Relaxed structures: BaO

In BaO, a fraction x of the Ba atoms was replaced by Sr. Every composition used one cell of 8 atoms with 4 of these sites, and the atoms and the lattice relaxed.

BaO (Fm-3m), relaxed in optB88-vdW (CP2K):
{"group": "Fm-3m", "cell": {"a": 5.576}, "sites": [["Ba", "4a", 0, 0, 0], ["O", "4b", 0, 0, 0.5]]}

Ba3SrO4 (Pm-3m), relaxed in r2SCAN (our DFT code):
{"group": "Pm-3m", "cell": {"a": 5.462}, "sites": [["Ba", "3c", 0, 0.5, 0.5], ["O", "1b", 0.5, 0.5, 0.5], ["O", "3d", 0, 0, 0.5], ["Sr", "1a", 0, 0, 0]]}

BaSrO2 (P4/mmm), relaxed in optB88-vdW (CP2K):
{"group": "P4/mmm", "cell": {"a": 3.819, "c": 5.396}, "sites": [["Ba", "1d", 0.5, 0.5, 0.5], ["O", "1b", 0, 0, 0.5], ["O", "1c", 0.5, 0.5, 0], ["Sr", "1a", 0, 0, 0]]}
